Crystal record: In2Ga3BN6 (Pmm2)

This crystal was built from In2Ga3BAs6 (Pmm2; itself made from InAs by substitution) by replacing As by N.

r2SCAN: meta-GGA DFT, gave the structure
HSE06: hybrid DFT, relaxed for itself
PBEsol: plane-wave DFT, relaxed for itself

Computing times, on virtual CPUs of a shared AMD EPYC server
Method | k-points | One run
r2SCAN | 8×8×2 | 67 s on 1 CPU
PBEsol | 8×8×2 | 41 s on 1 CPU
r2SCAN+SOC | 8×8×2 | 70 s on 2 CPUs
HSE06 | 8×8×2 | 94 s on 2 CPUs
One run is the wall time to compute the 12-atom cell from scratch, at fixed geometry with those k-points, plus any analysis of its bands, orbitals and charges, which differs between methods.

A machine-learned potential finds that this structure, once disturbed, distorts and gains at least 91 meV per atom.

The crystal is orthorhombic (Pmm2). Its primitive cell in extended XYZ format, in Å:
12
Lattice="3.1513 0 0 0 3.1518 0 0 0 13.9975" pbc="T T T"
B 1.576 0 5.922
Ga 0 1.576 4.001
Ga 0 1.576 7.841
Ga 1.576 0 10.113
N 0 0 0.059
N 1.576 1.576 2.879
N 0 0 5.14
N 1.576 1.576 6.704
N 0 0 8.975
N 1.576 1.576 11.236
In 1.576 0 1.462
In 0 1.576 12.654

In has 4 N at 2.11 to 2.12 Å; Ga has 4 N at 1.93 to 1.94 Å; B has 4 N at 1.76 Å.

Band gap (eV): r2SCAN gives 1.01, HSE06 gives 1.78, PBEsol gives 0.67
Formation energy (eV/atom): r2SCAN gives −0.293, HSE06 gives −0.172, PBEsol gives −0.246
Volume per atom (Å³): r2SCAN gives 11.59, HSE06 gives 11.52, PBEsol gives 11.53
Harmonic-mean electron mass (m_e): r2SCAN gives 0.158, HSE06 gives 0.205, PBEsol gives 0.130
Harmonic-mean hole mass (m_e): r2SCAN gives 0.36, HSE06 gives 0.46, PBEsol gives 0.31
Highest TO phonon at Γ (cm⁻¹): r2SCAN gives 892, PBEsol gives 867

In r2SCAN the gap is direct; the valence edge is mainly N p.

At 0 K, r2SCAN finds it unstable, with imaginary vibration at the zone centre (down to 306i cm⁻¹).